Relaxed structures: Mo2S3Se

One point defect at a time was put into Mo2S3Se: S vacancy (site 3 of 3); Se-on-Mo antisite (site 2 of 3); Mo interstitial. The perfect cell has 36 atoms. Its lattice was held, and the atoms relaxed.

Mo2S3Se (P-6m2), relaxed in r2SCAN+rVV10:
{"group": "P-6m2", "cell": {"a": 3.204, "c": 25.213}, "sites": [["Mo", "1e", "2/3", "1/3", 0], ["Mo", "1f", "2/3", "1/3", 0.5], ["Mo", "2g", 0, 0, 0.2456], ["S", "2g", 0, 0, 0.0613], ["S", "2i", "2/3", "1/3", 0.1843], ["S", "2i", "2/3", "1/3", 0.3069], ["Se", "2g", 0, 0, 0.4328]]}

A neutral S vacancy (site 3 of 3) in Mo2S3Se (P-6m2), 36-atom cell, relaxed in r2SCAN+rVV10:
{"group": "P31m", "cell": {"a": 5.55, "c": 25.213}, "sites": [["Mo", "1a", 0, 0, 0.2462], ["Mo", "1a", 0, 0, 0.7452], ["Mo", "2b", "1/3", "2/3", 0.2463], ["Mo", "2b", "1/3", "2/3", 0.7451], ["Mo", "3c", 0, 0.3333, 0.0001], ["Mo", "3c", 0, 0.336, 0.4925], ["S", "1a", 0, 0, 0.0614], ["S", "1a", 0, 0, 0.4341], ["S", "1a", 0, 0, 0.9388], ["S", "2b", "1/3", "2/3", 0.0614], ["S", "2b", "1/3", "2/3", 0.4306], ["S", "2b", "1/3", "2/3", 0.5538], ["S", "2b", "1/3", "2/3", 0.9388], ["S", "3c", 0, 0.3331, 0.3076], ["S", "3c", 0, 0.3334, 0.1849], ["Se", "3c", 0, 0.333, 0.678], ["Se", "3c", 0, 0.3335, 0.8123]]}

A neutral S vacancy (site 3 of 3) in Mo2S3Se (P-6m2), 36-atom cell, relaxed in rVV10:
{"group": "P31m", "cell": {"a": 5.626, "c": 25.205}, "sites": [["Mo", "1a", 0, 0, 0.2462], ["Mo", "1a", 0, 0, 0.7451], ["Mo", "2b", "1/3", "2/3", 0.2463], ["Mo", "2b", "1/3", "2/3", 0.745], ["Mo", "3c", 0, 0.3333, 0.0004], ["Mo", "3c", 0, 0.3368, 0.4923], ["S", "1a", 0, 0, 0.0626], ["S", "1a", 0, 0, 0.4333], ["S", "1a", 0, 0, 0.9383], ["S", "2b", "1/3", "2/3", 0.0626], ["S", "2b", "1/3", "2/3", 0.4296], ["S", "2b", "1/3", "2/3", 0.5545], ["S", "2b", "1/3", "2/3", 0.9383], ["S", "3c", 0, 0.333, 0.3084], ["S", "3c", 0, 0.3334, 0.1841], ["Se", "3c", 0, 0.3329, 0.6766], ["Se", "3c", 0, 0.3334, 0.8135]]}

A neutral Se-on-Mo antisite (site 2 of 3) in Mo2S3Se (P-6m2), 36-atom cell, relaxed in r2SCAN+rVV10:
{"group": "Amm2", "cell": {"a": 25.213, "b": 9.613, "c": 5.55}, "sites": [["Mo", "2a", 0, 0, 0.3364], ["Mo", "4c", 0.2549, 0, 0.6704], ["Mo", "4d", 0, 0.1667, 0.8364], ["Mo", "4e", 0.5, 0.1609, 0.8404], ["Mo", "8f", 0.2549, 0.1667, 0.1703], ["S", "4c", 0.1935, 0, 0.337], ["S", "4c", 0.3162, 0, 0.3371], ["S", "4c", 0.4375, 0, 0.6897], ["S", "8f", 0.1935, 0.1667, 0.837], ["S", "8f", 0.3161, 0.1666, 0.837], ["S", "8f", 0.437, 0.1836, 0.1671], ["Se", "2b", 0.5, 0, 0.2363], ["Se", "4c", 0.0672, 0, 0.6698], ["Se", "8f", 0.0672, 0.1667, 0.1698]]}

A neutral Se-on-Mo antisite (site 2 of 3) in Mo2S3Se (P-6m2), 36-atom cell, relaxed in rVV10:
{"group": "Amm2", "cell": {"a": 25.205, "b": 9.745, "c": 5.626}, "sites": [["Mo", "2a", 0, 0, 0.3365], ["Mo", "4c", 0.255, 0, 0.6702], ["Mo", "4d", 0, "1/6", 0.8365], ["Mo", "4e", 0.5, 0.1609, 0.8406], ["Mo", "8f", 0.255, 0.1666, 0.1702], ["S", "4c", 0.1929, 0, 0.3368], ["S", "4c", 0.3172, 0, 0.337], ["S", "4c", 0.4366, 0, 0.6912], ["S", "8f", 0.1928, 0.1667, 0.8368], ["S", "8f", 0.3171, 0.1665, 0.8368], ["S", "8f", 0.4359, 0.1846, 0.1664], ["Se", "2b", 0.5, 0, 0.2378], ["Se", "4c", 0.0685, 0, 0.6698], ["Se", "8f", 0.0685, 0.1667, 0.1698]]}

A neutral Mo interstitial in Mo2S3Se (P-6m2), 36-atom cell, spin-polarized, relaxed in r2SCAN+rVV10:
{"group": "P31m", "cell": {"a": 5.55, "c": 25.213}, "sites": [["Mo", "1a", 0, 0, 0.6063], ["Mo", "3c", 0, 0.3333, 0.2436], ["Mo", "3c", 0, 0.3342, 0.7543], ["Mo", "3c", 0, 0.6667, 0.0033], ["Mo", "3c", 0, 0.6691, 0.4835], ["S", "3c", 0, 0.3334, 0.0645], ["S", "3c", 0, 0.3334, 0.942], ["S", "3c", 0, 0.3348, 0.4228], ["S", "3c", 0, 0.3416, 0.5471], ["S", "3c", 0, 0.6667, 0.1824], ["S", "3c", 0, 0.6667, 0.3049], ["Se", "3c", 0, 0.6676, 0.8213], ["Se", "3c", 0, 0.668, 0.6858]]}

A neutral Mo interstitial in Mo2S3Se (P-6m2), 36-atom cell, spin-polarized, relaxed in rVV10 (doubtful):
{"group": "P31m", "cell": {"a": 5.626, "c": 25.205}, "sites": [["Mo", "1a", 0, 0, 0.6036], ["Mo", "3c", 0, 0.3333, 0.2439], ["Mo", "3c", 0, 0.3347, 0.7537], ["Mo", "3c", 0, 0.6667, 0.0034], ["Mo", "3c", 0, 0.6673, 0.484], ["S", "3c", 0, 0.333, 0.4224], ["S", "3c", 0, 0.3334, 0.0654], ["S", "3c", 0, 0.3334, 0.9414], ["S", "3c", 0, 0.3394, 0.5487], ["S", "3c", 0, 0.6666, 0.3059], ["S", "3c", 0, 0.6667, 0.1819], ["Se", "3c", 0, 0.6681, 0.8219], ["Se", "3c", 0, 0.6718, 0.6838]]}
